Crystal record: Mn2Fe2PdCo (P2/m)

This crystal was modelled from Mn2Fe2PdNi (P2/m; itself made from Fe2Ni by substitution) by replacing Ni by Co.

We optimised the atoms and lattice with plane-wave r2SCAN in our DFT code, keeping the symmetry. We then ran PBEsol+SOC (VASP) on the result. For comparison we relaxed it with the machine-learned potential MACE-MPA-0.

Computing times, on virtual CPUs of a shared AMD EPYC server
Method | k-points | One run
r2SCAN (our DFT code) | 9×15×6 | 1.9 min on 2 CPUs
PBEsol+SOC (VASP) | 9×15×6 | not given
r2SCAN (our DFT code, second run) | 9×15×6 | 76 s on 2 CPUs
MACE-MPA-0 | n/a | under 1 s on 1 CPU
PBEsol+DMFT (w2dynamics) | 14×8×6 | not given
One run is the wall time to compute the 6-atom cell from scratch, at fixed geometry with those k-points, plus any analysis of its bands, orbitals and charges, which differs between methods. DMFT's k-points and times are for primitive cells, which can have fewer atoms, and one run covers its bands and all the iterations of its loop.

r2SCAN tends to overstate a metal's moments. The formation energy's elemental references include antiferromagnetic fcc Mn. The density of states is a broadened average over interpolated bands, and can be 20% or more from the value at the Fermi level itself. Bulk Mn2Fe2PdCo was computed with parallel spins. At its relaxed geometry under PBEsol, one antiparallel start ends within 15 meV per magnetic atom, so the true order is left open. That test may not hold for r2SCAN, which finds much larger moments.

data_Mn2Fe2PdCo
_symmetry_space_group_name_H-M 'P2/m'
_symmetry_Int_Tables_number 10
_cell_length_a 4.691
_cell_length_b 2.685
_cell_length_c 6.349
_cell_angle_alpha 90
_cell_angle_beta 90.68
_cell_angle_gamma 90
loop_
_atom_site_label
_atom_site_fract_x
_atom_site_fract_y
_atom_site_fract_z
Mn1 0.1618 0.5 0.673
Fe1 0.3294 0 0.3402
Co1 0 0 0
Pd1 0.5 0.5 0

Formation energy (eV/atom): r2SCAN gives 0.021, MACE-MPA-0 gives 0.105
Spin moment per atom (μB): r2SCAN gives 2.58, PBEsol+SOC gives 2.35
Volume per atom (Å³): r2SCAN gives 13.32, MACE-MPA-0 gives 12.30
Bulk modulus (GPa): MACE-MPA-0 gives 90
Density of states at E_F (states/eV per atom): r2SCAN gives 0.54, PBEsol+SOC gives 1.13
Highest phonon at Γ (cm⁻¹): r2SCAN gives 284, MACE-MPA-0 gives 227

It has no band gap in r2SCAN. Dynamical mean-field theory (PBEsol+DMFT in w2dynamics; U = 7.3 eV and J = 0.88 eV on Co d; U = 6.6 eV and J = 0.82 eV on Fe d; U = 6 eV and J = 0.76 eV on Mn d; U = 5.1 eV and J = 0.7 eV on Pd d) describes the paramagnet at 600 K. Such results depend on U and J. The paramagnet is a bad metal, in which d electrons of Mn scatter too strongly to form quasiparticles, so it has no mass enhancement. It has unscreened d moments of up to 3.5 μB.

At 0 K, r2SCAN finds no imaginary vibration at the zone centre. In r2SCAN it is unstable against its elements.